Relaxed structures: TaW4N5

In TaW4N5, every W atom was replaced by Nb or Mo. Each began in the structure of TaW4N5, and the atoms and the lattice relaxed within its symmetry.

TaW4N5 (Amm2), relaxed in PBEsol (our DFT code):
{"group": "Amm2", "cell": {"a": 2.871, "b": 14.298, "c": 4.953}, "sites": [["N", "2a", 0, 0, 0.4633], ["N", "4d", 0, 0.1007, 0.9666], ["N", "4d", 0, 0.2, 0.4684], ["Ta", "2b", 0.5, 0, 0.799], ["W", "4e", 0.5, 0.101, 0.2998], ["W", "4e", 0.5, 0.2016, 0.8007]]}

TaW4N5 (Amm2), relaxed in AM05 (VASP):
{"group": "Amm2", "cell": {"a": 2.865, "b": 14.262, "c": 4.94}, "sites": [["N", "2a", 0, 0, 0.4632], ["N", "4d", 0, 0.1008, 0.9666], ["N", "4d", 0, 0.2, 0.4686], ["Ta", "2b", 0.5, 0, 0.799], ["W", "4e", 0.5, 0.101, 0.2997], ["W", "4e", 0.5, 0.2017, 0.8007]]}

TaW4N5 (Amm2), relaxed in r2SCAN+SOC (our DFT code):
{"group": "Amm2", "cell": {"a": 2.884, "b": 14.357, "c": 4.971}, "sites": [["N", "2a", 0, 0, 0.4641], ["N", "4d", 0, 0.1006, 0.9665], ["N", "4d", 0, 0.2002, 0.4684], ["Ta", "2b", 0.5, 0, 0.799], ["W", "4e", 0.5, 0.101, 0.2998], ["W", "4e", 0.5, 0.2019, 0.8005]]}

TaW4N5 (Amm2), relaxed in OFR2 (VASP):
{"group": "Amm2", "cell": {"a": 2.887, "b": 14.354, "c": 4.971}, "sites": [["N", "2a", 0, 0, 0.4639], ["N", "4d", 0, 0.1005, 0.9663], ["N", "4d", 0, 0.2001, 0.4685], ["Ta", "2b", 0.5, 0, 0.7989], ["W", "4e", 0.5, 0.101, 0.2998], ["W", "4e", 0.5, 0.2017, 0.8007]]}

TaW4N5 (Amm2), relaxed in HSE06 (our DFT code):
{"group": "Amm2", "cell": {"a": 2.868, "b": 14.293, "c": 4.955}, "sites": [["N", "2a", 0, 0, 0.4626], ["N", "4d", 0, 0.1006, 0.9663], ["N", "4d", 0, 0.2002, 0.469], ["Ta", "2b", 0.5, 0, 0.7986], ["W", "4e", 0.5, 0.1011, 0.2995], ["W", "4e", 0.5, 0.202, 0.8013]]}

TaNb4N5 (Amm2), relaxed in r2SCAN (our DFT code):
{"group": "Amm2", "cell": {"a": 2.878, "b": 14.751, "c": 5.109}, "sites": [["N", "2a", 0, 0, 0.4723], ["N", "4d", 0, 0.0985, 0.9643], ["N", "4d", 0, 0.2002, 0.4661], ["Nb", "4e", 0.5, 0.1, 0.3009], ["Nb", "4e", 0.5, 0.2, 0.7989], ["Ta", "2b", 0.5, 0, 0.8006]]}

TaNb4N5 (Amm2), relaxed in PBEsol (our DFT code):
{"group": "Amm2", "cell": {"a": 2.86, "b": 14.667, "c": 5.08}, "sites": [["N", "2a", 0, 0, 0.4712], ["N", "4d", 0, 0.0988, 0.9648], ["N", "4d", 0, 0.2002, 0.4663], ["Nb", "4e", 0.5, 0.1001, 0.3007], ["Nb", "4e", 0.5, 0.2, 0.7991], ["Ta", "2b", 0.5, 0, 0.8005]]}

TaNb4N5 (Amm2), relaxed in AM05 (VASP):
{"group": "Amm2", "cell": {"a": 2.87, "b": 14.71, "c": 5.094}, "sites": [["N", "2a", 0, 0, 0.4737], ["N", "4d", 0, 0.098, 0.9637], ["N", "4d", 0, 0.2002, 0.466], ["Nb", "4e", 0.5, 0.0999, 0.3008], ["Nb", "4e", 0.5, 0.1999, 0.7989], ["Ta", "2b", 0.5, 0, 0.8007]]}

TaNb4N5 (Amm2), relaxed in r2SCAN+SOC (our DFT code):
{"group": "Amm2", "cell": {"a": 2.878, "b": 14.751, "c": 5.109}, "sites": [["N", "2a", 0, 0, 0.4724], ["N", "4d", 0, 0.0985, 0.9643], ["N", "4d", 0, 0.2002, 0.4661], ["Nb", "4e", 0.5, 0.1, 0.3008], ["Nb", "4e", 0.5, 0.2, 0.7989], ["Ta", "2b", 0.5, 0, 0.8006]]}

TaNb4N5 (Amm2), relaxed in OFR2 (VASP):
{"group": "Amm2", "cell": {"a": 2.872, "b": 14.711, "c": 5.095}, "sites": [["N", "2a", 0, 0, 0.4709], ["N", "4d", 0, 0.0989, 0.9649], ["N", "4d", 0, 0.2002, 0.4662], ["Nb", "4e", 0.5, 0.1001, 0.3007], ["Nb", "4e", 0.5, 0.2, 0.7991], ["Ta", "2b", 0.5, 0, 0.8005]]}

TaNb4N5 (Amm2), relaxed in HSE06 (our DFT code):
{"group": "Amm2", "cell": {"a": 2.862, "b": 14.669, "c": 5.08}, "sites": [["N", "2a", 0, 0, 0.4713], ["N", "4d", 0, 0.0988, 0.9648], ["N", "4d", 0, 0.2002, 0.4662], ["Nb", "4e", 0.5, 0.1001, 0.3008], ["Nb", "4e", 0.5, 0.2, 0.7989], ["Ta", "2b", 0.5, 0, 0.8006]]}

TaMo4N5 (Amm2), relaxed in PBEsol (our DFT code):
{"group": "Amm2", "cell": {"a": 2.836, "b": 14.299, "c": 4.956}, "sites": [["Mo", "4e", 0.5, 0.1008, 0.301], ["Mo", "4e", 0.5, 0.2018, 0.7987], ["N", "2a", 0, 0, 0.4677], ["N", "4d", 0, 0.0999, 0.9659], ["N", "4d", 0, 0.2001, 0.4671], ["Ta", "2b", 0.5, 0, 0.8]]}

TaMo4N5 (Amm2), relaxed in AM05 (VASP):
{"group": "Amm2", "cell": {"a": 2.83, "b": 14.267, "c": 4.945}, "sites": [["Mo", "4e", 0.5, 0.1009, 0.3009], ["Mo", "4e", 0.5, 0.2019, 0.7988], ["N", "2a", 0, 0, 0.4668], ["N", "4d", 0, 0.1002, 0.9662], ["N", "4d", 0, 0.2, 0.4673], ["Ta", "2b", 0.5, 0, 0.7999]]}

TaMo4N5 (Amm2), relaxed in r2SCAN+SOC (our DFT code):
{"group": "Amm2", "cell": {"a": 2.852, "b": 14.379, "c": 4.983}, "sites": [["Mo", "4e", 0.5, 0.1008, 0.3011], ["Mo", "4e", 0.5, 0.202, 0.7986], ["N", "2a", 0, 0, 0.4694], ["N", "4d", 0, 0.0994, 0.9654], ["N", "4d", 0, 0.2001, 0.4668], ["Ta", "2b", 0.5, 0, 0.8002]]}

TaMo4N5 (Amm2), relaxed in OFR2 (VASP):
{"group": "Amm2", "cell": {"a": 2.851, "b": 14.359, "c": 4.975}, "sites": [["Mo", "4e", 0.5, 0.1008, 0.3011], ["Mo", "4e", 0.5, 0.2019, 0.7986], ["N", "2a", 0, 0, 0.4681], ["N", "4d", 0, 0.0998, 0.9659], ["N", "4d", 0, 0.2001, 0.4669], ["Ta", "2b", 0.5, 0, 0.8001]]}

TaMo4N5 (Amm2), relaxed in HSE06 (our DFT code):
{"group": "Amm2", "cell": {"a": 2.832, "b": 14.286, "c": 4.953}, "sites": [["Mo", "4e", 0.5, 0.101, 0.3007], ["Mo", "4e", 0.5, 0.2026, 0.7993], ["N", "2a", 0, 0, 0.4673], ["N", "4d", 0, 0.0999, 0.9653], ["N", "4d", 0, 0.2, 0.4679], ["Ta", "2b", 0.5, 0, 0.7998]]}

TaNb4N5 (Amm2), held on the lattice of TaW4N5, relaxed in r2SCAN (our DFT code):
{"group": "Amm2", "cell": {"a": 2.885, "b": 14.356, "c": 4.971}, "sites": [["N", "2a", 0, 0, 0.4712], ["N", "4d", 0, 0.0987, 0.9647], ["N", "4d", 0, 0.2002, 0.4662], ["Nb", "4e", 0.5, 0.1001, 0.3006], ["Nb", "4e", 0.5, 0.2, 0.7992], ["Ta", "2b", 0.5, 0, 0.8005]]}

TaNb4N5 (Amm2), held on the lattice of TaW4N5, relaxed in PBEsol (our DFT code):
{"group": "Amm2", "cell": {"a": 2.871, "b": 14.298, "c": 4.953}, "sites": [["N", "2a", 0, 0, 0.4703], ["N", "4d", 0, 0.099, 0.9651], ["N", "4d", 0, 0.2001, 0.4664], ["Nb", "4e", 0.5, 0.1001, 0.3005], ["Nb", "4e", 0.5, 0.2, 0.7993], ["Ta", "2b", 0.5, 0, 0.8003]]}

TaNb4N5 (Amm2), held on the lattice of TaW4N5, relaxed in AM05 (VASP):
{"group": "Amm2", "cell": {"a": 2.865, "b": 14.261, "c": 4.94}, "sites": [["N", "2a", 0, 0, 0.4726], ["N", "4d", 0, 0.0983, 0.9641], ["N", "4d", 0, 0.2002, 0.4662], ["Nb", "4e", 0.5, 0.1, 0.3006], ["Nb", "4e", 0.5, 0.1999, 0.7992], ["Ta", "2b", 0.5, 0, 0.8004]]}

TaNb4N5 (Amm2), held on the lattice of TaW4N5, relaxed in r2SCAN+SOC (our DFT code):
{"group": "Amm2", "cell": {"a": 2.884, "b": 14.357, "c": 4.971}, "sites": [["N", "2a", 0, 0, 0.4713], ["N", "4d", 0, 0.0987, 0.9647], ["N", "4d", 0, 0.2002, 0.4663], ["Nb", "4e", 0.5, 0.1, 0.3006], ["Nb", "4e", 0.5, 0.2, 0.7992], ["Ta", "2b", 0.5, 0, 0.8005]]}

TaNb4N5 (Amm2), held on the lattice of TaW4N5, relaxed in OFR2 (VASP):
{"group": "Amm2", "cell": {"a": 2.887, "b": 14.354, "c": 4.971}, "sites": [["N", "2a", 0, 0, 0.47], ["N", "4d", 0, 0.0991, 0.9652], ["N", "4d", 0, 0.2002, 0.4664], ["Nb", "4e", 0.5, 0.1001, 0.3005], ["Nb", "4e", 0.5, 0.2001, 0.7993], ["Ta", "2b", 0.5, 0, 0.8004]]}

TaNb4N5 (Amm2), held on the lattice of TaW4N5, relaxed in HSE06 (our DFT code):
{"group": "Amm2", "cell": {"a": 2.868, "b": 14.293, "c": 4.955}, "sites": [["N", "2a", 0, 0, 0.4703], ["N", "4d", 0, 0.0991, 0.9652], ["N", "4d", 0, 0.2002, 0.4664], ["Nb", "4e", 0.5, 0.1001, 0.3006], ["Nb", "4e", 0.5, 0.2001, 0.7992], ["Ta", "2b", 0.5, 0, 0.8004]]}
